Monoclinic Li2ZnScInSe4S from first principles

This crystal was derived from Cu2ZnIn2S5 (Cm) by replacing 80% of the S by Se in an ordered pattern, then replacing Cu by Li, then replacing 50% of the In by Sc in an ordered pattern.

Structure relaxed by r2SCAN in our DFT code. Also run on that structure: the hybrid HSE06 (our DFT code).

Computing times, on virtual CPUs of a shared AMD EPYC server
Method | k-points | One run
r2SCAN (our DFT code) | 6×5×6 | 2.4 min on 1 CPU
r2SCAN+D3(BJ) (our DFT code) | 6×5×6 | 68 s on 1 CPU
HSE06 (our DFT code) | 4×3×4 | 68 s on 2 CPUs
r2SCAN0 (our DFT code) | 4×3×4 | 1.9 min on 2 CPUs
One run is the wall time to compute the 10-atom cell from scratch, at fixed geometry with those k-points, plus any analysis of its bands, orbitals and charges, which differs between methods.

The formation energy's elemental references include the S8 molecule.

Method | Band gap (eV) | Formation energy (eV/atom) | Volume per atom (Å³) | Mean static permittivity
r2SCAN | 2.40 | −1.268 | 24.81 | 8.5
HSE06 | 2.91 | n/a | n/a | n/a

In r2SCAN the gap is nearly direct; the valence edge is mainly Se p. r2SCAN0 typically makes a semiconductor's gap 0.7 eV too wide. The hybrid r2SCAN0 in our DFT code disagrees on the band gap, giving 3.86 eV. LMBJ in the program VASP has no result, as it failed a test of convergence.

At 0 K, r2SCAN finds no imaginary vibration at the zone centre. Its r2SCAN energy of mixing from Li2ZnIn2Se4S and Li2ZnSc2Se4S in the Cm structure is −8 meV/atom.

{"space_group": "Cm (No. 8)", "abc_angstrom": [21.418, 4.118, 5.845], "angles": [90, 105.78, 90], "sites": [["Se", "2a", 0.097, 0, 0.3439], ["Se", "2a", 0.3053, 0, 0.5533], ["S", "2a", 0.4984, 0, 0.7469], ["Se", "2a", 0.6971, 0, 0.9604], ["Se", "2a", 0.9051, 0, 0.1837], ["Li", "2a", 0.998, 0, 0.9706], ["Li", "2a", 0.1997, 0, 0.2117], ["Zn", "2a", 0.4084, 0, 0.426], ["Sc", "2a", 0.5938, 0, 0.6013], ["In", "2a", 0.8023, 0, 0.8294]]}